Computed properties of AlGaB2P4 (P3m1)

This crystal was built from GaBP2 (P3m1; itself made from GaN by substitution) by making a 1 + 1 superlattice of Ga and Al (0001) planes.

Method
Structure relaxed by PBEsol in the program VASP. Also run on that structure: G0W0@PBEsol (VASP) and SCAN (GPAW). Relaxed separately: the machine-learned potential PET-OMAD-S.

Computing times, on virtual CPUs of a shared server
Method | k-points | One run
PBEsol (VASP) | 9×9×2 | not given
SCAN (GPAW) | 9×9×2 | 83 s on 2 CPUs
PBE0@PBE (GPAW) | 5×5×1 | 40 s on 1 CPU
G0W0@PBEsol (VASP) | 4×4×1 | not given
PET-OMAD-S | n/a | under 1 s on 1 CPU
One run is the wall time to compute the 8-atom cell from scratch, at fixed geometry with those k-points, plus any analysis of its bands, orbitals and charges, which differs between methods.

The G0W0@PBEsol k-mesh misses a band edge, which was reached by a step of 0.21 eV along the PBEsol bands. The formation energy's elemental references include orthorhombic P.

Structure
The crystal is trigonal (P3m1). Its primitive cell in POSCAR format:
AlGaB2P4
1.0
3.4884 0 0
-1.7442 3.0211 0
0 0 11.8973
B P Al Ga
2 4 1 1
Direct
0 0 0.2541
0 0 0.7503
0 0 0.4199
0 0 0.9166
0.6667 0.3333 0.2027
0.6667 0.3333 0.6997
0.6667 0.3333 0.0031
0.6667 0.3333 0.5035

Al has 4 P at 2.26 to 2.37 Å; Ga has 4 P at 2.25 to 2.33 Å; B has 4 P at 1.97 to 2.10 Å.

Properties
Method | Band gap (eV) | Formation energy (eV/atom) | Volume per atom (Å³)
PBEsol | 0.22 | −0.173 | 15.67
G0W0@PBEsol | 0.97 | n/a | n/a
PET-OMAD-S | n/a | −0.187 | 15.62
SCAN | 0.57 | n/a | n/a

The hybrid PBE0@PBE in the program GPAW disagrees on the band gap, giving 1.70 eV.

Stability
At 0 K, PET-OMAD-S finds it unstable, with imaginary vibration at the zone centre (down to 36i cm⁻¹).